Relaxed structures: HgZn3Se4

In HgZn3Se4, every Zn atom was replaced by Be, Mg or Cd. Each began in the structure of HgZn3Se4, and the atoms and the lattice relaxed within its symmetry.

HgZn3Se4 (P-43m), relaxed in HSE06 (our DFT code):
{"group": "P-43m", "cell": {"a": 5.818}, "sites": [["Hg", "1a", 0, 0, 0], ["Se", "4e", 0.2619, 0.2619, 0.2619], ["Zn", "3c", 0, 0.5, 0.5]]}

HgZn3Se4 (P-43m), relaxed in optB86b-vdW (VASP):
{"group": "P-43m", "cell": {"a": 5.82}, "sites": [["Hg", "1a", 0, 0, 0], ["Se", "4e", 0.2633, 0.2633, 0.2633], ["Zn", "3c", 0, 0.5, 0.5]]}

HgZn3Se4 (P-43m), relaxed in r2SCAN-L (VASP):
{"group": "P-43m", "cell": {"a": 5.817}, "sites": [["Hg", "1a", 0, 0, 0], ["Se", "4e", 0.2642, 0.2642, 0.2642], ["Zn", "3c", 0, 0.5, 0.5]]}

HgBe3Se4 (P-43m), relaxed in r2SCAN-L (VASP):
{"group": "P-43m", "cell": {"a": 5.444}, "sites": [["Be", "3c", 0, 0.5, 0.5], ["Hg", "1a", 0, 0, 0], ["Se", "4e", 0.2747, 0.2747, 0.2747]]}

HgMg3Se4 (P-43m), relaxed in optB86b-vdW (VASP):
{"group": "P-43m", "cell": {"a": 6.017}, "sites": [["Hg", "1a", 0, 0, 0], ["Mg", "3c", 0, 0.5, 0.5], ["Se", "4e", 0.2584, 0.2584, 0.2584]]}

HgMg3Se4 (P-43m), relaxed in r2SCAN-L (VASP):
{"group": "P-43m", "cell": {"a": 5.997}, "sites": [["Hg", "1a", 0, 0, 0], ["Mg", "3c", 0, 0.5, 0.5], ["Se", "4e", 0.2599, 0.2599, 0.2599]]}

HgCd3Se4 (P-43m), relaxed in HSE06 (our DFT code):
{"group": "P-43m", "cell": {"a": 6.152}, "sites": [["Cd", "3c", 0, 0.5, 0.5], ["Hg", "1a", 0, 0, 0], ["Se", "4e", 0.2511, 0.2511, 0.2511]]}

HgCd3Se4 (P-43m), relaxed in r2SCAN-L (VASP):
{"group": "P-43m", "cell": {"a": 6.183}, "sites": [["Cd", "3c", 0, 0.5, 0.5], ["Hg", "1a", 0, 0, 0], ["Se", "4e", 0.2525, 0.2525, 0.2525]]}

HgCd3Se4 (P-43m), held on the lattice of HgZn3Se4, relaxed in HSE06 (our DFT code):
{"group": "P-43m", "cell": {"a": 5.818}, "sites": [["Cd", "3c", 0, 0.5, 0.5], ["Hg", "1a", 0, 0, 0], ["Se", "4e", 0.2515, 0.2515, 0.2515]]}

HgCd3Se4 (P-43m), held on the lattice of HgZn3Se4, relaxed in PBEsol (our DFT code):
{"group": "P-43m", "cell": {"a": 5.756}, "sites": [["Cd", "3c", 0, 0.5, 0.5], ["Hg", "1a", 0, 0, 0], ["Se", "4e", 0.252, 0.252, 0.252]]}

HgCd3Se4 (P-43m), held on the lattice of HgZn3Se4, relaxed in r2SCAN (our DFT code):
{"group": "P-43m", "cell": {"a": 5.792}, "sites": [["Cd", "3c", 0, 0.5, 0.5], ["Hg", "1a", 0, 0, 0], ["Se", "4e", 0.2519, 0.2519, 0.2519]]}

HgCd3Se4 (P-43m), held on the lattice of HgZn3Se4, relaxed in r2SCAN-L (VASP):
{"group": "P-43m", "cell": {"a": 5.817}, "sites": [["Cd", "3c", 0, 0.5, 0.5], ["Hg", "1a", 0, 0, 0], ["Se", "4e", 0.2525, 0.2525, 0.2525]]}
